Relaxed structures: InGaAl4N6

One point defect at a time was put into InGaAl4N6: N vacancy (site 1 of 6); Al vacancy (site 3 of 4). The perfect cell has 36 atoms. Its lattice was held, and the atoms relaxed.

A neutral N vacancy (site 1 of 6) in InGaAl4N6 (P3m1), 36-atom cell, spin-polarized, relaxed in PBE (VASP):
{"group": "P31m", "cell": {"a": 5.558, "c": 15.695}, "sites": [["Al", "1a", 0, 0, 0.163], ["Al", "1a", 0, 0, 0.4883], ["Al", "1a", 0, 0, 0.8694], ["Al", "2b", "1/3", "2/3", 0.1649], ["Al", "2b", "1/3", "2/3", 0.4887], ["Al", "2b", "1/3", "2/3", 0.8433], ["Al", "3c", 0, 0.3396, 0.0074], ["Ga", "3c", 0, 0.3328, 0.3261], ["In", "3c", 0, 0.303, 0.6661], ["N", "1a", 0, 0, 0.0382], ["N", "1a", 0, 0, 0.3654], ["N", "2b", "1/3", "2/3", 0.0426], ["N", "2b", "1/3", "2/3", 0.3652], ["N", "2b", "1/3", "2/3", 0.7247], ["N", "3c", 0, 0.3323, 0.1975], ["N", "3c", 0, 0.3346, 0.5217], ["N", "3c", 0, 0.3358, 0.8846]]}

A neutral Al vacancy (site 3 of 4) in InGaAl4N6 (P3m1), 36-atom cell, spin-polarized, relaxed in PBE (VASP):
{"group": "P31m", "cell": {"a": 5.558, "c": 15.695}, "sites": [["Al", "1a", 0, 0, 0.4884], ["Al", "1a", 0, 0, 0.8487], ["Al", "2b", "1/3", "2/3", 0.1601], ["Al", "2b", "1/3", "2/3", 0.4904], ["Al", "2b", "1/3", "2/3", 0.8465], ["Al", "3c", 0, 0.3367, 0.0042], ["Ga", "3c", 0, 0.3359, 0.3259], ["In", "3c", 0, 0.3318, 0.6662], ["N", "1a", 0, 0, 0.0262], ["N", "1a", 0, 0, 0.3666], ["N", "1a", 0, 0, 0.7281], ["N", "2b", "1/3", "2/3", 0.0397], ["N", "2b", "1/3", "2/3", 0.3712], ["N", "2b", "1/3", "2/3", 0.7264], ["N", "3c", 0, 0.3321, 0.5269], ["N", "3c", 0, 0.3355, 0.8822], ["N", "3c", 0, 0.3882, 0.2048]]}
